Relaxed structures: LaAsO4

In LaAsO4, one As atom in 10 was replaced by P or Sb. All runs used one cell of 60 atoms, in which the atoms and the lattice relaxed.

LaAsO4 (I41/a), relaxed in HISS+SOC:
{"group": "I4_1/a", "origin": 2, "cell": {"a": 5.168, "c": 11.801}, "sites": [["As", "4b", 0, 0.25, 0.625], ["La", "4a", 0, 0.25, 0.125], ["O", "16f", 0.1279, 0.0075, 0.7011]]}

P substituting for As in LaAsO4 (I41/a), 1 in 10, relaxed in PBEsol:
{"group": "I-4", "cell": {"a": 11.524, "c": 11.785}, "sites": [["As", "2b", 0, 0, 0.5], ["As", "8g", 0.0995, 0.8002, 0.2497], ["As", "8g", 0.1012, 0.2993, 0.001], ["La", "2a", 0, 0, 0], ["La", "2c", 0, 0.5, 0.25], ["La", "8g", 0.0992, 0.3013, 0.5005], ["La", "8g", 0.0992, 0.7962, 0.7493], ["O", "8g", 0.0015, 0.6286, 0.0776], ["O", "8g", 0.0034, 0.1283, 0.1728], ["O", "8g", 0.0285, 0.1989, 0.922], ["O", "8g", 0.029, 0.6974, 0.3278], ["O", "8g", 0.0657, 0.5924, 0.8227], ["O", "8g", 0.0706, 0.103, 0.4221], ["O", "8g", 0.0983, 0.1734, 0.6731], ["O", "8g", 0.099, 0.6754, 0.5747], ["O", "8g", 0.2015, 0.7284, 0.1718], ["O", "8g", 0.2026, 0.2263, 0.0785], ["P", "2d", 0, 0.5, 0.75]]}

P substituting for As in LaAsO4 (I41/a), 1 in 10, relaxed in HISS+SOC:
{"group": "I-4", "cell": {"a": 11.516, "c": 11.806}, "sites": [["As", "2b", 0, 0, 0.5], ["As", "8g", 0.0995, 0.8, 0.25], ["As", "8g", 0.1012, 0.2995, 0.0008], ["La", "2a", 0, 0, 0], ["La", "2c", 0, 0.5, 0.25], ["La", "8g", 0.0993, 0.3012, 0.5004], ["La", "8g", 0.0993, 0.7965, 0.7493], ["O", "8g", 0.0006, 0.1281, 0.1744], ["O", "8g", 0.001, 0.3714, 0.0761], ["O", "8g", 0.0285, 0.2015, 0.9236], ["O", "8g", 0.0288, 0.6998, 0.3264], ["O", "8g", 0.0657, 0.5904, 0.8218], ["O", "8g", 0.0707, 0.1002, 0.4234], ["O", "8g", 0.1006, 0.1732, 0.6745], ["O", "8g", 0.1012, 0.6753, 0.5734], ["O", "8g", 0.1991, 0.7284, 0.1734], ["O", "8g", 0.2, 0.2265, 0.0769], ["P", "2d", 0, 0.5, 0.75]]}

Sb substituting for As in LaAsO4 (I41/a), 1 in 10, relaxed in PBEsol:
{"group": "I-4", "cell": {"a": 11.622, "c": 11.769}, "sites": [["As", "2b", 0, 0, 0.5], ["As", "8g", 0.0971, 0.3013, 0.9983], ["As", "8g", 0.1005, 0.7997, 0.2501], ["La", "2a", 0, 0, 0], ["La", "2c", 0, 0.5, 0.25], ["La", "8g", 0.1013, 0.8041, 0.7517], ["La", "8g", 0.1017, 0.2977, 0.4997], ["O", "8g", 0.001, 0.1296, 0.1713], ["O", "8g", 0.004, 0.6287, 0.0777], ["O", "8g", 0.0282, 0.6983, 0.3275], ["O", "8g", 0.0282, 0.1962, 0.9229], ["O", "8g", 0.0737, 0.1006, 0.4234], ["O", "8g", 0.0804, 0.614, 0.8318], ["O", "8g", 0.095, 0.6618, 0.5833], ["O", "8g", 0.097, 0.1681, 0.672], ["O", "8g", 0.2013, 0.2335, 0.0754], ["O", "8g", 0.2033, 0.7294, 0.1732], ["Sb", "2d", 0, 0.5, 0.75]]}
